Relaxed structures: CdZn4O5

One point defect at a time was put into CdZn4O5: O vacancy (site 4 of 5); Zn vacancy (site 2 of 4). The perfect cell has 30 atoms. Its lattice was held, and the atoms relaxed.

CdZn4O5 (Cm), relaxed in PBEsol (VASP):
{"group": "Cm", "cell": {"a": 5.667, "b": 3.272, "c": 13.749, "beta": 97.9}, "sites": [["Cd", "2a", 0.0017, 0, 0.0052], ["O", "2a", 0.0554, 0, 0.1666], ["O", "2a", 0.1432, 0.5, 0.9298], ["O", "2a", 0.2469, 0, 0.7403], ["O", "2a", 0.3497, 0.5, 0.549], ["O", "2a", 0.4526, 0, 0.3577], ["Zn", "2a", 0.0959, 0.5, 0.7873], ["Zn", "2a", 0.1987, 0, 0.5961], ["Zn", "2a", 0.3016, 0.5, 0.4047], ["Zn", "2a", 0.4043, 0, 0.2133]]}

A neutral O vacancy (site 4 of 5) in CdZn4O5 (Cm), 30-atom cell, relaxed in PBEsol (VASP):
29
Lattice="0 5.6666 0 -4.9074 2.8333 0 -1.6358 0.9444 13.6189" pbc="T T T"
Cd -4.894 2.826 0.111
Cd -1.652 2.821 0.111
Cd -3.269 5.687 0.111
O -4.863 2.808 2.328
O -1.683 2.807 2.327
O -3.272 5.72 2.327
Zn -4.908 4.723 2.901
Zn -1.637 4.722 2.901
Zn -3.273 1.89 3.207
O -4.908 4.723 4.885
O -1.637 4.722 4.885
Zn -1.731 0.999 5.435
Zn -3.273 3.667 5.434
Zn -4.812 6.668 5.434
O -1.654 0.955 7.404
O -3.272 3.754 7.404
O -4.887 6.623 7.404
Zn -4.921 2.841 8.081
Zn -1.621 2.841 8.076
Zn -3.271 5.65 8.076
O -1.631 2.835 10.048
O -3.271 5.662 10.048
O -4.91 2.835 10.055
Zn -3.268 1.887 10.717
Zn -4.906 4.724 10.73
Zn -1.637 4.72 10.73
O -3.259 1.881 12.669
O -4.908 4.738 12.68
O -1.649 4.715 12.68

A neutral Zn vacancy (site 2 of 4) in CdZn4O5 (Cm), 30-atom cell, spin-polarized, relaxed in PBEsol (VASP):
29
Lattice="0 5.6666 0 -4.9074 2.8333 0 -1.6358 0.9444 13.6189" pbc="T T T"
Cd -1.615 2.822 0.057
Cd -4.907 2.856 0.068
Cd -3.291 5.655 0.068
O -1.635 2.833 2.243
O -4.908 2.835 2.255
O -3.273 5.666 2.255
Zn -3.269 1.891 2.9
Zn -4.911 4.724 2.907
Zn -1.636 4.719 2.9
O -3.258 1.896 4.853
O -4.92 4.729 4.857
O -1.636 4.707 4.853
Zn -1.636 0.957 5.537
Zn -3.259 3.77 5.538
Zn -4.919 6.605 5.537
O -3.501 3.91 7.425
O -1.636 6.344 7.424
O -4.676 6.745 7.424
Zn -4.907 2.833 8.143
Zn -3.272 5.666 8.143
O -4.907 2.834 10.107
O -3.272 5.666 10.107
O -1.637 2.834 10.254
Zn -3.252 1.9 10.705
Zn -4.929 4.735 10.705
Zn -1.636 4.699 10.705
O -4.887 4.711 12.661
O -1.633 4.75 12.66
O -3.294 7.539 12.66
